Relaxed structures from a DFT study of interstitial Co in HfO2 (Pca21)

They can include metastable forms and reference structures, such as a clean host or a free molecule. Learned potentials proposed many of the starting structures, and made any amorphous part.

A periodic cell (CoHf32O64, charge +2, net moment 3 μB), relaxed in DD-RSH-CAM:
97
Lattice="10.4923 0 0 5.2462 -10.0601 0 5.2462 0 -10.1175" pbc="T T T"
Hf 13.295 -6.225 -10.107
Hf 18.547 -6.248 -10.103
Hf 8.045 -1.174 -10.116
O 11.916 -5.175 -8.869
O 9.272 -4.84 -8.879
O 14.537 -4.847 -8.869
O 11.87 -0.224 -8.877
O 6.71 -0.133 -8.874
O 14.543 -9.878 -8.842
O 19.865 -9.883 -8.845
O 17.173 -5.242 -8.85
O 16.377 -7.855 -8.386
O 11.271 -7.753 -8.427
O 5.973 -2.891 -8.366
O 8.571 -2.197 -8.353
O 13.831 -2.191 -8.351
O 8.629 -7.286 -8.264
O 13.82 -7.188 -8.323
O 11.192 -2.87 -8.327
Hf 12.991 -8.873 -7.562
Hf 17.907 -8.896 -7.571
Hf 15.557 -6.173 -7.589
Hf 10.367 -6.024 -7.627
Hf 7.696 -3.864 -7.6
Hf 12.953 -3.845 -7.589
Hf 5.063 -1.32 -7.562
Hf 10.271 -1.221 -7.583
Co 9.986 -8.672 -7.371
O 8.827 -9.958 -6.398
O 11.387 -9.968 -6.439
O 14.176 -9.959 -6.29
O 6.46 -5.181 -6.325
O 11.708 -5.184 -6.324
O 9.084 -4.871 -6.337
O 14.328 -4.843 -6.327
O 11.509 -0.122 -6.322
O 9.823 -7.287 -5.9
O 7.091 -2.761 -5.884
O 17.581 -7.852 -5.805
O 15.012 -7.223 -5.834
O 12.38 -2.828 -5.829
O 4.512 -2.207 -5.802
O 9.761 -2.23 -5.79
O 12.422 -7.852 -5.749
Hf 8.041 -6.223 -5.077
Hf 15.851 -8.857 -4.992
Hf 13.316 -6.207 -5.047
Hf 5.42 -3.869 -5.049
Hf 10.687 -3.857 -5.03
Hf 8.08 -1.259 -4.973
Hf 13.257 -1.204 -5.038
Hf 10.724 -8.793 -4.807
O 9.33 -9.932 -3.803
O 6.703 -5.231 -3.808
O 11.935 -5.223 -3.789
O 9.299 -4.875 -3.807
O 14.571 -4.867 -3.786
O 6.725 -0.15 -3.819
O 11.942 -0.174 -3.806
O 14.578 -9.93 -3.749
O 8.714 -7.298 -3.395
O 6.019 -7.883 -3.253
O 13.904 -7.249 -3.293
O 11.258 -2.866 -3.277
O 6.03 -2.847 -3.304
O 3.381 -2.213 -3.278
O 8.646 -2.229 -3.256
O 11.31 -7.858 -3.134
Hf 7.752 -8.896 -2.557
Hf 13.04 -8.898 -2.476
Hf 5.11 -6.218 -2.514
Hf 10.344 -6.172 -2.5
Hf 7.726 -3.89 -2.519
Hf 12.992 -3.873 -2.512
Hf 5.108 -1.219 -2.521
Hf 10.383 -1.219 -2.507
O 9.111 -9.892 -1.279
O 6.48 -5.209 -1.272
O 11.739 -5.237 -1.259
O 3.856 -4.883 -1.262
O 9.103 -4.873 -1.275
O 1.266 -0.205 -1.298
O 6.498 -0.201 -1.296
O 14.387 -9.907 -1.242
O 7.183 -7.883 -0.794
O 4.537 -7.239 -0.755
O 9.772 -7.221 -0.763
O 7.165 -2.849 -0.753
O 4.542 -2.186 -0.758
O 12.439 -7.934 -0.681
O 1.921 -2.86 -0.749
O 9.792 -2.202 -0.737
Hf 5.482 -8.914 -0.095
Hf 10.644 -8.915 -0.049
Hf 10.683 -3.88 -0.019
Hf 5.431 -3.841 -0.021
Hf 8.053 -1.192 -0.001

A periodic cell (CoHf32O64, charge -1, net moment 2 μB), relaxed in DD-RSH-CAM:
97
Lattice="10.4923 0 0 5.2462 -10.0601 0 5.2462 0 -10.1175" pbc="T T T"
Hf 16.071 -8.901 -10.103
Hf 18.563 -6.202 -10.091
Hf 10.618 -3.783 -10.096
Hf 15.94 -3.837 -10.093
Hf 8.003 -1.086 -10.063
Hf 10.849 -8.878 -10
Co 13.599 -8.486 -9.99
O 14.629 -9.937 -8.862
O 19.774 -9.869 -8.852
O 14.498 -4.816 -8.859
O 11.961 -0.18 -8.857
O 11.873 -5.198 -8.833
O 17.144 -5.235 -8.849
O 9.271 -4.831 -8.838
O 6.518 -0.452 -8.712
O 16.48 -7.892 -8.312
O 8.568 -7.173 -8.281
O 13.81 -7.172 -8.323
O 11.207 -2.858 -8.297
O 8.582 -2.198 -8.29
O 13.815 -2.185 -8.301
O 11.135 -7.91 -8.185
O 5.908 -2.956 -8.242
Hf 12.865 -8.94 -7.586
Hf 18.241 -8.891 -7.582
Hf 15.554 -6.214 -7.603
Hf 7.681 -3.858 -7.568
Hf 12.943 -3.855 -7.554
Hf 10.331 -1.2 -7.561
Hf 10.306 -6.183 -7.55
Hf 5.034 -1.214 -7.546
O 9.079 -9.9 -6.313
O 14.32 -9.911 -6.345
O 6.446 -5.239 -6.303
O 11.699 -5.205 -6.301
O 9.072 -4.85 -6.307
O 14.324 -4.859 -6.311
O 6.434 -0.188 -6.263
O 11.717 -0.195 -6.348
O 7.176 -7.906 -5.792
O 9.776 -7.2 -5.776
O 15.017 -7.221 -5.829
O 7.159 -2.872 -5.759
O 12.397 -2.858 -5.777
O 9.784 -2.184 -5.763
O 12.399 -7.87 -5.732
O 4.52 -2.213 -5.736
Hf 15.893 -8.898 -5.122
Hf 8.035 -6.213 -5.05
Hf 8.027 -1.174 -5.056
Hf 10.674 -8.863 -5.03
Hf 13.312 -6.218 -5.019
Hf 5.418 -3.887 -5.023
Hf 10.663 -3.858 -5.022
Hf 13.291 -1.194 -5.048
O 9.279 -9.893 -3.814
O 14.534 -9.876 -3.826
O 6.701 -5.205 -3.759
O 11.928 -5.21 -3.773
O 9.3 -4.857 -3.783
O 14.577 -4.882 -3.756
O 6.667 -0.175 -3.777
O 11.887 -0.199 -3.83
O 5.95 -7.882 -3.397
O 8.637 -7.232 -3.314
O 5.962 -2.83 -3.252
O 8.59 -2.159 -3.258
O 11.224 -7.885 -3.225
O 13.866 -7.211 -3.226
O 11.209 -2.858 -3.241
O 3.334 -2.178 -3.245
Hf 7.668 -8.872 -2.63
Hf 12.994 -8.904 -2.536
Hf 10.332 -6.211 -2.513
Hf 12.956 -3.851 -2.488
Hf 7.694 -3.807 -2.519
Hf 5.07 -1.159 -2.518
Hf 10.331 -1.156 -2.522
Hf 5.15 -6.276 -2.437
O 14.334 -9.914 -1.308
O 9.1 -9.806 -1.31
O 11.703 -5.214 -1.252
O 9.087 -4.812 -1.28
O 1.234 -0.156 -1.301
O 6.5 -0.198 -1.272
O 6.423 -5.069 -1.247
O 3.83 -4.846 -1.24
O 7.03 -7.554 -1.112
O 12.453 -7.879 -0.74
O 4.559 -7.2 -0.657
O 9.775 -7.199 -0.686
O 1.902 -2.839 -0.709
O 7.162 -2.82 -0.704
O 9.802 -2.175 -0.72
O 4.517 -2.129 -0.735
Hf 7.996 -6.024 -0.007
Hf 8.089 -1.155 0

A periodic cell (CoHf32O64, charge +2, atomic moments summing to 1 μB), relaxed in r2SCAN:
97
Lattice="10.4923 0 0 5.2462 -10.0601 0 5.2462 0 -10.1175" pbc="T T T"
Hf 18.531 -6.218 -10.111
Hf 8.035 -1.169 -10.102
Hf 13.275 -1.2 -10.105
O 11.904 -5.18 -8.863
O 9.258 -4.802 -8.871
O 14.518 -4.817 -8.861
O 11.877 -0.208 -8.856
O 14.536 -9.863 -8.832
O 19.897 -9.809 -8.78
O 17.151 -5.235 -8.847
O 6.697 -0.136 -8.846
O 11.204 -7.772 -8.365
O 16.352 -7.847 -8.349
O 13.781 -7.179 -8.309
O 5.962 -2.88 -8.337
O 11.188 -2.858 -8.312
O 8.553 -2.172 -8.304
O 13.825 -2.145 -8.313
O 8.573 -7.224 -8.246
Hf 12.985 -8.877 -7.551
Hf 17.907 -8.864 -7.552
Hf 15.53 -6.156 -7.579
Hf 10.353 -6.011 -7.616
Hf 7.685 -3.861 -7.587
Hf 12.945 -3.823 -7.581
Hf 5.103 -1.277 -7.554
Hf 10.279 -1.203 -7.574
Co 9.864 -8.608 -7.367
O 8.943 -9.869 -6.348
O 14.255 -9.896 -6.287
O 6.442 -5.199 -6.323
O 11.702 -5.179 -6.316
O 9.078 -4.864 -6.325
O 14.313 -4.823 -6.319
O 11.579 -0.152 -6.299
O 6.351 -0.119 -6.314
O 9.85 -7.311 -5.926
O 7.096 -7.856 -5.766
O 15.018 -7.201 -5.797
O 7.125 -2.822 -5.815
O 12.391 -2.82 -5.792
O 4.522 -2.177 -5.782
O 9.759 -2.196 -5.773
O 12.434 -7.877 -5.743
Hf 8.018 -6.201 -5.064
Hf 15.851 -8.865 -4.99
Hf 13.301 -6.2 -5.038
Hf 5.408 -3.858 -5.044
Hf 10.673 -3.834 -5.024
Hf 8.039 -1.204 -5.02
Hf 13.268 -1.177 -5.029
Hf 10.746 -8.871 -4.879
O 9.314 -9.906 -3.782
O 6.678 -5.231 -3.807
O 11.915 -5.218 -3.787
O 9.285 -4.857 -3.809
O 14.546 -4.85 -3.784
O 6.706 -0.177 -3.761
O 11.925 -0.176 -3.79
O 14.546 -9.893 -3.74
O 8.646 -7.254 -3.353
O 13.855 -7.223 -3.254
O 5.972 -2.859 -3.261
O 3.339 -2.189 -3.26
O 5.974 -7.886 -3.217
O 11.257 -7.867 -3.175
O 11.214 -2.86 -3.244
O 8.597 -2.197 -3.25
Hf 7.726 -8.886 -2.542
Hf 12.994 -8.885 -2.464
Hf 5.08 -6.204 -2.51
Hf 10.326 -6.178 -2.515
Hf 7.707 -3.868 -2.534
Hf 12.964 -3.863 -2.514
Hf 5.085 -1.2 -2.505
Hf 10.336 -1.201 -2.504
O 9.084 -9.871 -1.259
O 6.468 -5.207 -1.269
O 11.721 -5.237 -1.26
O 3.841 -4.852 -1.26
O 9.092 -4.84 -1.277
O 1.237 -0.204 -1.278
O 6.465 -0.195 -1.261
O 14.349 -9.882 -1.204
O 7.176 -7.873 -0.748
O 12.414 -7.906 -0.673
O 4.531 -7.214 -0.722
O 9.768 -7.205 -0.749
O 1.918 -2.857 -0.722
O 7.162 -2.839 -0.735
O 4.535 -2.169 -0.722
O 9.785 -2.18 -0.707
Hf 5.471 -8.895 -0.076
Hf 10.63 -8.9 -0.031
Hf 8.047 -6.195 0.001
Hf 10.677 -3.871 -0.017
Hf 5.42 -3.838 -0.021
